Relaxed structures: ZrNbMo

In ZrNbMo, every Nb atom was replaced by Ti, Hf or W. Each began in the structure of ZrNbMo, and the atoms and the lattice relaxed within its symmetry.

ZrNbMo (I4mm), relaxed in PBEsol (our DFT code):
{"group": "I4mm", "cell": {"a": 3.26, "c": 10.186}, "sites": [["Mo", "2a", 0, 0, 0.3286], ["Nb", "2a", 0, 0, 0.6901], ["Zr", "2a", 0, 0, 0.0003]]}

ZrNbMo (I4mm), relaxed in r2SCAN-L (VASP):
{"group": "I4mm", "cell": {"a": 3.306, "c": 10.302}, "sites": [["Mo", "2a", 0, 0, 0.3281], ["Nb", "2a", 0, 0, 0.6909], ["Zr", "2a", 0, 0, 0]]}

ZrNbMo (I4mm), relaxed in r2SCAN+rVV10 (VASP):
{"group": "I4mm", "cell": {"a": 3.298, "c": 10.265}, "sites": [["Mo", "2a", 0, 0, 0.3286], ["Nb", "2a", 0, 0, 0.6909], ["Zr", "2a", 0, 0, 0.9995]]}

ZrTiMo (I4mm), relaxed in PBEsol (our DFT code):
{"group": "I4mm", "cell": {"a": 3.266, "c": 9.976}, "sites": [["Mo", "2a", 0, 0, 0.3277], ["Ti", "2a", 0, 0, 0.6945], ["Zr", "2a", 0, 0, 0.9967]]}

ZrTiMo (I4mm), relaxed in r2SCAN-L (VASP):
{"group": "I4mm", "cell": {"a": 3.314, "c": 10.096}, "sites": [["Mo", "2a", 0, 0, 0.327], ["Ti", "2a", 0, 0, 0.6957], ["Zr", "2a", 0, 0, 0.9963]]}

ZrTiMo (I4mm), relaxed in r2SCAN+rVV10 (VASP):
{"group": "I4mm", "cell": {"a": 3.304, "c": 10.047}, "sites": [["Mo", "2a", 0, 0, 0.3268], ["Ti", "2a", 0, 0, 0.6962], ["Zr", "2a", 0, 0, 0.996]]}

ZrHfMo (I4mm), relaxed in r2SCAN-L (VASP):
{"group": "I4mm", "cell": {"a": 3.394, "c": 10.493}, "sites": [["Hf", "2a", 0, 0, 0.6921], ["Mo", "2a", 0, 0, 0.338], ["Zr", "2a", 0, 0, 0.9889]]}

ZrHfMo (I4mm), relaxed in r2SCAN+rVV10 (VASP):
{"group": "I4mm", "cell": {"a": 3.382, "c": 10.422}, "sites": [["Hf", "2a", 0, 0, 0.6925], ["Mo", "2a", 0, 0, 0.3378], ["Zr", "2a", 0, 0, 0.9887]]}

ZrWMo (I4mm), relaxed in PBEsol (our DFT code):
{"group": "I4mm", "cell": {"a": 3.202, "c": 10.069}, "sites": [["Mo", "2a", 0, 0, 0.3276], ["W", "2a", 0, 0, 0.6865], ["Zr", "2a", 0, 0, 0.0049]]}

ZrWMo (I4mm), relaxed in r2SCAN-L (VASP):
{"group": "I4mm", "cell": {"a": 3.239, "c": 10.201}, "sites": [["Mo", "2a", 0, 0, 0.327], ["W", "2a", 0, 0, 0.6871], ["Zr", "2a", 0, 0, 0.0049]]}

ZrWMo (I4mm), relaxed in r2SCAN+rVV10 (VASP):
{"group": "I4mm", "cell": {"a": 3.217, "c": 10.147}, "sites": [["Mo", "2a", 0, 0, 0.3266], ["W", "2a", 0, 0, 0.6873], ["Zr", "2a", 0, 0, 0.0051]]}

ZrHfMo (I4mm), held on the lattice of ZrNbMo, relaxed in r2SCAN (our DFT code):
{"group": "I4mm", "cell": {"a": 3.298, "c": 10.281}, "sites": [["Hf", "2a", 0, 0, 0.6896], ["Mo", "2a", 0, 0, 0.3386], ["Zr", "2a", 0, 0, 0.9908]]}

ZrHfMo (I4mm), held on the lattice of ZrNbMo, relaxed in PBEsol (our DFT code):
{"group": "I4mm", "cell": {"a": 3.26, "c": 10.186}, "sites": [["Hf", "2a", 0, 0, 0.6877], ["Mo", "2a", 0, 0, 0.339], ["Zr", "2a", 0, 0, 0.9922]]}

ZrHfMo (I4mm), held on the lattice of ZrNbMo, relaxed in r2SCAN-L (VASP):
{"group": "I4mm", "cell": {"a": 3.306, "c": 10.302}, "sites": [["Hf", "2a", 0, 0, 0.6892], ["Mo", "2a", 0, 0, 0.3386], ["Zr", "2a", 0, 0, 0.9912]]}

ZrHfMo (I4mm), held on the lattice of ZrNbMo, relaxed in r2SCAN+rVV10 (VASP):
{"group": "I4mm", "cell": {"a": 3.298, "c": 10.265}, "sites": [["Hf", "2a", 0, 0, 0.6896], ["Mo", "2a", 0, 0, 0.3384], ["Zr", "2a", 0, 0, 0.991]]}
